Tetragonal Al2HfZn3 from first principles

This crystal was built from Mg2HfZn3 (P4/mmm) by replacing Mg by Al.

How was it computed?
r2SCAN: meta-GGA DFT (our DFT code), gave the structure
PBEsol: plane-wave DFT (our DFT code), relaxed for itself

Computing times, on virtual CPUs of a shared Intel Xeon server
Method | k-points | One run
r2SCAN (our DFT code) | 12×12×4 | 86 s on 1 CPU
PBEsol (our DFT code) | 12×12×4 | 56 s on 1 CPU
MS2 (VASP) | 12×12×4 | not given
MS1 (VASP) | 12×12×4 | not given
HSE06 (our DFT code) | 10×10×3 | 67 s on 4 CPUs
One run is the wall time to compute the 6-atom cell from scratch, at fixed geometry with those k-points, plus any analysis of its bands, orbitals and charges, which differs between methods.

A machine-learned potential finds that this structure, once disturbed, distorts and gains at least 6 meV per atom. The plasma energy is the unscreened one, from the bands' slopes on the Fermi surface, which was sampled on a fine grid of its own, and not on the k-mesh. It is not the plasmon's energy, which is shifted by transitions between bands. Among metals that have been measured, Drude fits to optical data mostly come within 10% of such values for simple and noble metals. They are up to about 40% lower for transition metals and their compounds, and lower still for strongly correlated ones. The mean over directions is a root mean square, and can be far from the value in any one direction: here the values in the basal plane and along c differ by a factor of up to 2.9. Spin-orbit coupling can matter with Hf: in tests on metals with 5d elements, it lowered the plasma energy by 5% typically and 17% at most. The product ρλ of resistivity and mean free path follows from the Fermi surface alone, which was sampled on a fine grid of its own, and not on the k-mesh. It assumes one mean free path λ for all electrons, and gives neither ρ nor λ by itself. The smaller it is, the less resistivity a thin film's or wire's surfaces add. As a guide to real films it is rough: among metals that have been measured, fits to resistivity against thickness match it for some, and are larger for most, at times tenfold. The mean over directions is a harmonic one, and can be far from the value in any one direction: here the values in the basal plane and along c differ by a factor of up to 5.4. Spin-orbit coupling can matter with Hf: in tests on W and Pt, it raised ρλ by 10 to 25%.

Where are the atoms?
data_Al2HfZn3
_symmetry_space_group_name_H-M 'P4/mmm'
_symmetry_Int_Tables_number 123
_cell_length_a 3.254
_cell_length_b 3.254
_cell_length_c 9.027
_cell_angle_alpha 90
_cell_angle_beta 90
_cell_angle_gamma 90
loop_
_atom_site_label
_atom_site_fract_x
_atom_site_fract_y
_atom_site_fract_z
Al1 0 0 0.3436
Zn1 0.5 0.5 0.5
Zn2 0.5 0.5 0.1949
Hf1 0 0 0

What does the calculation predict?
Property | r2SCAN | PBEsol
Formation energy (eV/atom) | −0.061 | −0.069
Volume per atom (Å³) | 15.93 | 15.80
Drude plasma energy (mean over directions), in eV | 6.39 | 6.25
Resistivity times mean free path, ρλ (mean over directions), in 10⁻¹⁶ Ω m² | 11.9 | 11.3

It has no band gap in r2SCAN. It has none in HSE06 either.

What is known of its stability?
At 0 K, the machine-learned potential PET-MAD-S 1.6 finds it unstable, with imaginary vibration in a supercell of 24 atoms (down to 30i cm⁻¹).